Trigonal SnV2Te3Se3 from first principles

This crystal was built from PtPd2Te3Se3 (P3m1; itself made from PdTeSe by substitution) by replacing Pt by Sn, then replacing Pd by V.

Method
The geometry is from rev-vdW-DF2 (VASP, 500 eV cutoff) under symmetry constraints. Single-point runs followed with r2SCAN+D3(BJ) (VASP).

Computing times, on virtual CPUs of a shared Intel Xeon server
Method | k-points | One run
rev-vdW-DF2 (VASP) | 10×10×2 | 2.6 min on 16 CPUs
r2SCAN+D3(BJ) (VASP) | 10×10×2 | 6.9 min on 4 CPUs
One run is the wall time to compute the 9-atom cell from scratch, at fixed geometry with those k-points, plus any analysis of its bands, orbitals and charges, which differs between methods.

The cell's proportions changed by 38% as it relaxed. The density of states is a broadened average over interpolated bands, and can be 20% or more from the value at the Fermi level itself. The spins were started parallel, and another order may lie lower.

Properties
Property | Method and value
Formation energy (eV/atom) | rev-vdW-DF2 gives −0.345
Spin moment per atom (μB) | rev-vdW-DF2 gives 0.25, r2SCAN+D3(BJ) gives 0.27
Volume per atom (Å³) | rev-vdW-DF2 gives 24.78
Density of states at E_F (states/eV per atom) | rev-vdW-DF2 gives 0.77, r2SCAN+D3(BJ) gives 0.69

It has no band gap in rev-vdW-DF2, and the states at the Fermi level are mainly V d. r2SCAN-L in the program VASP has no result, as it failed a test of convergence.

Structure
The crystal is trigonal (P3m1). Its primitive cell in POSCAR format:
SnV2Te3Se3
1.0
3.645 0 0
-1.8225 3.1566 0
0 0 19.3801
Se V Te Sn
3 2 3 1
Direct
0.6667 0.3333 0.069
0.6667 0.3333 0.4292
0.6667 0.3333 0.7522
0.3333 0.6667 0.9987
0.3333 0.6667 0.6821
0 0 0.228
0 0 0.5908
0 0 0.9077
0.3333 0.6667 0.3424